Relaxed structures: LaAlO3

In LaAlO3, one Al atom in 12 was replaced by Ga or In. All runs used one cell of 60 atoms, in which the atoms and the lattice relaxed.

LaAlO3 (Imma), relaxed in HSE06:
{"group": "Imma", "cell": {"a": 5.345, "b": 7.551, "c": 5.365}, "sites": [["Al", "4a", 0, 0, 0], ["La", "4e", 0, 0.25, 0.4988], ["O", "4e", 0, 0.25, 0.9583], ["O", "8g", 0.25, 0.0214, 0.25]]}

LaAlO3 (Imma), relaxed in r2SCAN+SOC:
{"group": "Imma", "cell": {"a": 5.36, "b": 7.571, "c": 5.374}, "sites": [["Al", "4a", 0, 0, 0], ["La", "4e", 0, 0.25, 0.5007], ["O", "4e", 0, 0.25, 0.0359], ["O", "8g", 0.25, 0.0183, 0.75]]}

LaAlO3 (Imma), relaxed in HSE12s:
{"group": "Imma", "cell": {"a": 5.324, "b": 7.522, "c": 5.341}, "sites": [["Al", "4a", 0, 0, 0], ["La", "4e", 0, 0.25, 0.4992], ["O", "4e", 0, 0.25, 0.963], ["O", "8g", 0.25, 0.0189, 0.25]]}

Ga substituting for Al in LaAlO3 (Imma), 1 in 12, relaxed in HSE06:
{"group": "C2/m", "cell": {"a": 9.285, "b": 16.071, "c": 9.287, "beta": 109.17}, "sites": [["Al", "2c", 0, 0, 0.5], ["Al", "4g", 0, 0.1666, 0], ["Al", "4h", 0, 0.3332, 0.5], ["Al", "4i", 0.2489, 0, 0.2506], ["Al", "8j", 0.2491, 0.1673, 0.7488], ["Ga", "2b", 0, 0.5, 0], ["La", "4i", 0.1229, 0, 0.8731], ["La", "4i", 0.1245, 0.5, 0.3755], ["La", "8j", 0.1242, 0.1667, 0.3742], ["La", "8j", 0.1247, 0.3328, 0.874], ["O", "4i", 0.147, 0, 0.3972], ["O", "4i", 0.1526, 0.5, 0.8968], ["O", "8j", 0.1123, 0.0834, 0.1371], ["O", "8j", 0.1131, 0.2501, 0.6369], ["O", "8j", 0.1132, 0.0835, 0.6359], ["O", "8j", 0.1136, 0.4167, 0.6361], ["O", "8j", 0.114, 0.2495, 0.1366], ["O", "8j", 0.1149, 0.4147, 0.141], ["O", "8j", 0.1474, 0.1669, 0.8973], ["O", "8j", 0.1478, 0.3325, 0.3984]]}

Ga substituting for Al in LaAlO3 (Imma), 1 in 12, relaxed in PBEsol:
{"group": "C2/m", "cell": {"a": 9.273, "b": 16.053, "c": 9.274, "beta": 109.11}, "sites": [["Al", "2c", 0, 0, 0.5], ["Al", "4g", 0, 0.1666, 0], ["Al", "4h", 0, 0.3333, 0.5], ["Al", "4i", 0.2488, 0, 0.2508], ["Al", "8j", 0.249, 0.1674, 0.7487], ["Ga", "2b", 0, 0.5, 0], ["La", "4i", 0.123, 0, 0.873], ["La", "4i", 0.1244, 0.5, 0.3753], ["La", "8j", 0.1241, 0.1667, 0.3741], ["La", "8j", 0.1246, 0.3329, 0.8741], ["O", "4i", 0.1479, 0, 0.3983], ["O", "4i", 0.1538, 0.5, 0.8979], ["O", "8j", 0.1119, 0.0834, 0.1377], ["O", "8j", 0.1125, 0.2502, 0.6374], ["O", "8j", 0.1127, 0.0835, 0.6364], ["O", "8j", 0.1131, 0.4167, 0.6366], ["O", "8j", 0.1135, 0.2495, 0.1371], ["O", "8j", 0.1143, 0.4147, 0.1417], ["O", "8j", 0.1483, 0.1668, 0.8982], ["O", "8j", 0.1488, 0.3325, 0.3993]]}

Ga substituting for Al in LaAlO3 (Imma), 1 in 12, relaxed in r2SCAN:
{"group": "C2/m", "cell": {"a": 9.306, "b": 16.114, "c": 9.306, "beta": 109.22}, "sites": [["Al", "2c", 0, 0, 0.5], ["Al", "4g", 0, 0.1666, 0], ["Al", "4h", 0, 0.3333, 0.5], ["Al", "4i", 0.2488, 0, 0.2508], ["Al", "8j", 0.249, 0.1674, 0.7488], ["Ga", "2b", 0, 0.5, 0], ["La", "4i", 0.1235, 0, 0.8736], ["La", "4i", 0.1247, 0.5, 0.3755], ["La", "8j", 0.1245, 0.1667, 0.3744], ["La", "8j", 0.1249, 0.3329, 0.8744], ["O", "4i", 0.1444, 0, 0.3947], ["O", "4i", 0.1496, 0.5, 0.8938], ["O", "8j", 0.1138, 0.0834, 0.1356], ["O", "8j", 0.1145, 0.2501, 0.6354], ["O", "8j", 0.1146, 0.0835, 0.6345], ["O", "8j", 0.1151, 0.4166, 0.6346], ["O", "8j", 0.1155, 0.2495, 0.1351], ["O", "8j", 0.1166, 0.4147, 0.1393], ["O", "8j", 0.1446, 0.1669, 0.8947], ["O", "8j", 0.1451, 0.3326, 0.3956]]}

Ga substituting for Al in LaAlO3 (Imma), 1 in 12, relaxed in r2SCAN+SOC:
{"group": "C2/m", "cell": {"a": 9.305, "b": 16.113, "c": 9.306, "beta": 109.22}, "sites": [["Al", "2c", 0, 0, 0.5], ["Al", "4g", 0, 0.1666, 0], ["Al", "4h", 0, 0.3333, 0.5], ["Al", "4i", 0.2488, 0, 0.2508], ["Al", "8j", 0.249, 0.1674, 0.7488], ["Ga", "2b", 0, 0.5, 0], ["La", "4i", 0.1235, 0, 0.8736], ["La", "4i", 0.1247, 0.5, 0.3755], ["La", "8j", 0.1245, 0.1667, 0.3744], ["La", "8j", 0.1249, 0.3329, 0.8744], ["O", "4i", 0.1445, 0, 0.3948], ["O", "4i", 0.1497, 0.5, 0.8938], ["O", "8j", 0.1138, 0.0834, 0.1357], ["O", "8j", 0.1145, 0.2501, 0.6354], ["O", "8j", 0.1145, 0.0835, 0.6345], ["O", "8j", 0.115, 0.4166, 0.6347], ["O", "8j", 0.1154, 0.2495, 0.1352], ["O", "8j", 0.1166, 0.4147, 0.1393], ["O", "8j", 0.1447, 0.1669, 0.8947], ["O", "8j", 0.1452, 0.3326, 0.3957]]}

Ga substituting for Al in LaAlO3 (Imma), 1 in 12, relaxed in HSE12s:
{"group": "C2/m", "cell": {"a": 9.247, "b": 16.005, "c": 9.247, "beta": 109.21}, "sites": [["Al", "2c", 0, 0, 0.5], ["Al", "4g", 0, 0.1666, 0], ["Al", "4h", 0, 0.3332, 0.5], ["Al", "4i", 0.2489, 0, 0.2506], ["Al", "8j", 0.2492, 0.1673, 0.7488], ["Ga", "2b", 0, 0.5, 0], ["La", "4i", 0.1232, 0, 0.8734], ["La", "4i", 0.1248, 0.5, 0.3757], ["La", "8j", 0.1244, 0.1667, 0.3744], ["La", "8j", 0.1249, 0.3328, 0.8742], ["O", "4i", 0.1449, 0, 0.3951], ["O", "4i", 0.1502, 0.5, 0.8945], ["O", "8j", 0.1135, 0.0834, 0.1359], ["O", "8j", 0.1143, 0.2501, 0.6357], ["O", "8j", 0.1143, 0.0835, 0.6347], ["O", "8j", 0.1148, 0.4166, 0.6349], ["O", "8j", 0.1152, 0.2495, 0.1354], ["O", "8j", 0.1162, 0.4148, 0.1396], ["O", "8j", 0.1452, 0.1669, 0.8952], ["O", "8j", 0.1456, 0.3325, 0.3962]]}

In substituting for Al in LaAlO3 (Imma), 1 in 12, relaxed in HSE06:
{"group": "C2/m", "cell": {"a": 9.339, "b": 16.161, "c": 9.351, "beta": 109.13}, "sites": [["Al", "2c", 0, 0, 0.5], ["Al", "4g", 0, 0.1662, 0], ["Al", "4h", 0, 0.3328, 0.5], ["Al", "4i", 0.2465, 0, 0.2507], ["Al", "8j", 0.2485, 0.1682, 0.7462], ["In", "2b", 0, 0.5, 0], ["La", "4i", 0.118, 0, 0.8693], ["La", "4i", 0.1256, 0.5, 0.3802], ["La", "8j", 0.1235, 0.1669, 0.3739], ["La", "8j", 0.1259, 0.3304, 0.872], ["O", "4i", 0.1481, 0, 0.3984], ["O", "4i", 0.1677, 0.5, 0.8994], ["O", "8j", 0.1079, 0.0837, 0.1401], ["O", "8j", 0.111, 0.25, 0.6391], ["O", "8j", 0.1115, 0.0837, 0.6354], ["O", "8j", 0.1124, 0.4166, 0.6366], ["O", "8j", 0.1135, 0.2483, 0.1382], ["O", "8j", 0.1151, 0.4107, 0.1539], ["O", "8j", 0.1509, 0.1671, 0.9001], ["O", "8j", 0.1514, 0.33, 0.4042]]}

In substituting for Al in LaAlO3 (Imma), 1 in 12, relaxed in PBEsol:
{"group": "C2/m", "cell": {"a": 9.325, "b": 16.141, "c": 9.339, "beta": 109.05}, "sites": [["Al", "2c", 0, 0, 0.5], ["Al", "4g", 0, 0.1662, 0], ["Al", "4h", 0, 0.3329, 0.5], ["Al", "4i", 0.2465, 0, 0.2511], ["Al", "8j", 0.2482, 0.1684, 0.7461], ["In", "2b", 0, 0.5, 0], ["La", "4i", 0.118, 0, 0.869], ["La", "4i", 0.1255, 0.5, 0.38], ["La", "8j", 0.1235, 0.1669, 0.3738], ["La", "8j", 0.1258, 0.3307, 0.8721], ["O", "4i", 0.1487, 0, 0.3993], ["O", "4i", 0.1693, 0.5, 0.9009], ["O", "8j", 0.1076, 0.0838, 0.1407], ["O", "8j", 0.1104, 0.2502, 0.6396], ["O", "8j", 0.1111, 0.0838, 0.6359], ["O", "8j", 0.1119, 0.4167, 0.6372], ["O", "8j", 0.1131, 0.2484, 0.1385], ["O", "8j", 0.1141, 0.4107, 0.1551], ["O", "8j", 0.1517, 0.167, 0.9009], ["O", "8j", 0.1524, 0.3298, 0.4052]]}

In substituting for Al in LaAlO3 (Imma), 1 in 12, relaxed in r2SCAN:
{"group": "C2/m", "cell": {"a": 9.359, "b": 16.205, "c": 9.369, "beta": 109.14}, "sites": [["Al", "2c", 0, 0, 0.5], ["Al", "4g", 0, 0.1662, 0], ["Al", "4h", 0, 0.3328, 0.5], ["Al", "4i", 0.2464, 0, 0.2511], ["Al", "8j", 0.2481, 0.1684, 0.7462], ["In", "2b", 0, 0.5, 0], ["La", "4i", 0.1187, 0, 0.8701], ["La", "4i", 0.1259, 0.5, 0.38], ["La", "8j", 0.1239, 0.1668, 0.3742], ["La", "8j", 0.1261, 0.3307, 0.8727], ["O", "4i", 0.1463, 0, 0.3968], ["O", "4i", 0.1654, 0.5, 0.8968], ["O", "8j", 0.1091, 0.0837, 0.1389], ["O", "8j", 0.112, 0.2501, 0.638], ["O", "8j", 0.1125, 0.0837, 0.6344], ["O", "8j", 0.1135, 0.4166, 0.6355], ["O", "8j", 0.1147, 0.2483, 0.1371], ["O", "8j", 0.1168, 0.4106, 0.1523], ["O", "8j", 0.1487, 0.1671, 0.8982], ["O", "8j", 0.1495, 0.3301, 0.4022]]}

In substituting for Al in LaAlO3 (Imma), 1 in 12, relaxed in r2SCAN+SOC:
{"group": "C2/m", "cell": {"a": 9.359, "b": 16.205, "c": 9.368, "beta": 109.14}, "sites": [["Al", "2c", 0, 0, 0.5], ["Al", "4g", 0, 0.1662, 0], ["Al", "4h", 0, 0.3328, 0.5], ["Al", "4i", 0.2464, 0, 0.2511], ["Al", "8j", 0.2481, 0.1684, 0.7462], ["In", "2b", 0, 0.5, 0], ["La", "4i", 0.1188, 0, 0.8701], ["La", "4i", 0.1259, 0.5, 0.38], ["La", "8j", 0.1239, 0.1668, 0.3742], ["La", "8j", 0.1261, 0.3307, 0.8726], ["O", "4i", 0.1464, 0, 0.3969], ["O", "4i", 0.1654, 0.5, 0.8968], ["O", "8j", 0.109, 0.0837, 0.1389], ["O", "8j", 0.112, 0.2501, 0.638], ["O", "8j", 0.1124, 0.0837, 0.6344], ["O", "8j", 0.1135, 0.4166, 0.6355], ["O", "8j", 0.1147, 0.2483, 0.1371], ["O", "8j", 0.1168, 0.4106, 0.1523], ["O", "8j", 0.1487, 0.1671, 0.8982], ["O", "8j", 0.1495, 0.3301, 0.4022]]}

In substituting for Al in LaAlO3 (Imma), 1 in 12, relaxed in HSE12s:
{"group": "C2/m", "cell": {"a": 9.301, "b": 16.095, "c": 9.311, "beta": 109.14}, "sites": [["Al", "2c", 0, 0, 0.5], ["Al", "4g", 0, 0.1662, 0], ["Al", "4h", 0, 0.3328, 0.5], ["Al", "4i", 0.2465, 0, 0.2507], ["Al", "8j", 0.2484, 0.1682, 0.7462], ["In", "2b", 0, 0.5, 0], ["La", "4i", 0.1184, 0, 0.8697], ["La", "4i", 0.126, 0.5, 0.3804], ["La", "8j", 0.1237, 0.1669, 0.3741], ["La", "8j", 0.1261, 0.3305, 0.8723], ["O", "4i", 0.1465, 0, 0.3969], ["O", "4i", 0.1657, 0.5, 0.8974], ["O", "8j", 0.1089, 0.0837, 0.1391], ["O", "8j", 0.1119, 0.25, 0.6382], ["O", "8j", 0.1123, 0.0837, 0.6345], ["O", "8j", 0.1133, 0.4166, 0.6357], ["O", "8j", 0.1144, 0.2483, 0.1373], ["O", "8j", 0.1164, 0.4107, 0.1525], ["O", "8j", 0.1491, 0.1671, 0.8985], ["O", "8j", 0.1497, 0.3301, 0.4025]]}
